Computed properties of Hf2FeCo2 (Immm)

This crystal was built from Zr2FeCo2 (Immm) by replacing Zr by Hf.

How was it computed?
We optimised the atoms and lattice with plane-wave PBEsol in VASP, keeping the symmetry. We then ran r2SCAN (VASP) on the result. For comparison we relaxed it with the machine-learned potential SevenNet-l3i5.

Computing times, on virtual CPUs of a shared Intel Xeon server
Method | k-points | One run
PBEsol (VASP) | 13×13×13 | not given
r2SCAN (VASP) | 13×13×13 | not given
SevenNet-l3i5 | n/a | under 1 s on 1 CPU
PBEsol+DMFT (w2dynamics) | 10×10×10 | 11 min on 8 CPUs
One run is the wall time to compute the 5-atom cell from scratch, at fixed geometry with those k-points, plus any analysis of its bands, orbitals and charges, which differs between methods. DMFT's k-points and times are for primitive cells, which can have fewer atoms, and one run covers its bands and all the iterations of its loop.

The density of states is a broadened average over interpolated bands, and can be 20% or more from the value at the Fermi level itself. The spins were started parallel, and another order may lie lower.

Where are the atoms?
The crystal is orthorhombic, Immm (No. 71), with a = 3.740 Å, b = 5.020 Å, c = 7.710 Å. Its sites are Fe 2b (1/2, 0, 0); Co 4g (0, 0.264, 0); Hf 4i (0, 0, 0.298).

What does the calculation predict?
Property | PBEsol | SevenNet-l3i5 | r2SCAN
Formation energy (eV/atom) | −0.336 | −0.370 | n/a
Spin moment per atom (μB) | 0.50 | n/a | 0.64
Volume per atom (Å³) | 14.47 | 15.17 | n/a
Bulk modulus (GPa) | n/a | 173 | n/a
Density of states at E_F (states/eV per atom) | 1.02 | n/a | 0.81

It has no band gap in PBEsol, and the states at the Fermi level are mainly Co d, Fe d and Hf d. Dynamical mean-field theory (PBEsol+DMFT in w2dynamics; U = 7.3 eV and J = 0.88 eV on Co d; U = 6.6 eV and J = 0.82 eV on Fe d) describes the paramagnet at 600 K. Such results depend on U and J. The paramagnet is a bad metal, in which d electrons of Fe scatter too strongly to form quasiparticles, so it has no mass enhancement. It has unscreened d moments of up to 1.5 μB.

What is known of its stability?
At 0 K, SevenNet-l3i5 finds it unstable, with imaginary vibration in a supercell of 40 atoms (down to 43i cm⁻¹).